Tetragonal Li4AgAuSb2 from first principles

Li4AgAuSb2 was built from Li2AuSb (F-43m) by making a 1 + 1 superlattice of Au and Ag (001) planes.

VASP relaxed the cell in r2SCAN, with PBE PAW potentials (Li_sv, Ag, Sb, Au), a 520 eV cutoff, Gaussian smearing of 0.1 eV. That geometry also served for the hybrid HSE06 (VASP). A copy was also relaxed with PBEsol (VASP) and the machine-learned potential PET-MAD-S 1.6.

Computing times, on virtual CPUs of a shared Intel Xeon server
Method | k-points | One run
r2SCAN (VASP) | 5×5×4 | not given
r2SCAN (GPAW) | 5×5×4 | 2.3 min on 4 CPUs
PBEsol (VASP) | 5×5×4 | not given
LAK (VASP) | 5×5×4 | not given
HSE06 (VASP) | 3×3×2 | not given
PET-MAD-S 1.6 | n/a | under 1 s on 1 CPU
One run is the wall time to compute the 8-atom cell from scratch, at fixed geometry with those k-points, plus any analysis of its bands, orbitals and charges, which differs between methods.

A machine-learned potential finds that this structure, once disturbed, distorts and gains at least 12 meV per atom. Spin-orbit coupling is left out of the properties listed below, though the crystal holds Sb.

Property | r2SCAN | HSE06 | PBEsol | PET-MAD-S 1.6
Band gap (eV) | 0.00 | 0.23 | 0.00 | n/a
Formation energy (eV/atom) | −0.557 | n/a | −0.507 | −0.543
Volume per atom (Å³) | 17.78 | n/a | 17.38 | 17.85
Bulk modulus (GPa) | n/a | n/a | n/a | 52

It has no band gap in r2SCAN.

At 0 K, PBEsol finds it unstable, with imaginary vibration at the zone centre (down to 34i cm⁻¹).

Tetragonal, P-4m2 (No. 115), with a = 4.655 Å, c = 6.565 Å
Li 1a (0, 0, 0), 1c (1/2, 1/2, 1/2), 2g (1/2, 0, 0.264)
Sb 2g (0, 1/2, 0.249)
Ag 1b (1/2, 1/2, 0)
Au 1d (0, 0, 1/2)